Tetragonal Mo4VN4 from first principles

Mo4VN4 was derived from Ti4NbN4 (I4/m) by replacing Ti by Mo, then replacing Nb by V.

We optimised the atoms and lattice with plane-wave r2SCAN in our DFT code, keeping the symmetry. We then ran the hybrid HSE06 (our DFT code) and RPA@r2SCAN (VASP) on the result. For comparison we relaxed it with PBEsol (our DFT code).

Computing times, on virtual CPUs of a shared AMD EPYC server
Method | k-points | One run
r2SCAN (our DFT code) | 9×9×9 | 63 s on 1 CPU
r2SCAN (VASP) | 9×9×9 | not given
PBEsol (our DFT code) | 9×9×9 | 46 s on 1 CPU
r2SCAN+SOC (our DFT code) | 9×9×9 | 1.9 min on 2 CPUs
HSE06 (our DFT code) | 9×9×9 | 1.9 min on 8 CPUs
HSE12s (our DFT code) | 9×9×9 | 2.1 min on 8 CPUs
RPA@r2SCAN (VASP) | n/a | not given
One run is the wall time to compute the 9-atom cell from scratch, at fixed geometry with those k-points, plus any analysis of its bands, orbitals and charges, which differs between methods. The RPA's time for a cell covers about twenty starts of its program, on the primitive cell and several k-meshes, which count as one run.

The RPA's numerical error is about 5 meV per atom in a crystal with a clear gap and 15 in one without, or at times three times that, so it doesn't resolve smaller differences. HSE06 tends to make a metal's bands too wide and its moments too large, so a GGA is often nearer to measurement. The density of states is a broadened average over interpolated bands, and can be 20% or more from the value at the Fermi level itself.

The crystal is tetragonal (I4/m). Its primitive cell in POSCAR format:
Mo4VN4
1.0
-3.3303 3.3303 2.1044
3.3303 -3.3303 2.1044
3.3303 3.3303 -2.1044
N Mo V
4 4 1
Direct
0.0826 0.6991 0.7818
0.9174 0.3009 0.2182
0.3009 0.0826 0.3835
0.6991 0.9174 0.6165
0.2335 0.4025 0.636
0.7665 0.5975 0.364
0.5975 0.2335 0.831
0.4025 0.7665 0.169
0 0 0

Property | Method and value
Formation energy (eV/atom) | r2SCAN gives −0.484, PBEsol gives −0.537, RPA@r2SCAN gives −0.401
Volume per atom (Å³) | r2SCAN gives 10.37, PBEsol gives 10.17
Density of states at E_F (states/eV per atom) | r2SCAN gives 0.39, HSE06 gives 0.24, PBEsol gives 0.45
Highest phonon at Γ (cm⁻¹) | PBEsol gives 574

It has no band gap in r2SCAN, and the states at the Fermi level are mainly Mo d and V d. It has none in HSE06 or HSE12s either.

At 0 K, PBEsol finds it unstable, with imaginary vibration at the zone centre (down to 122i cm⁻¹).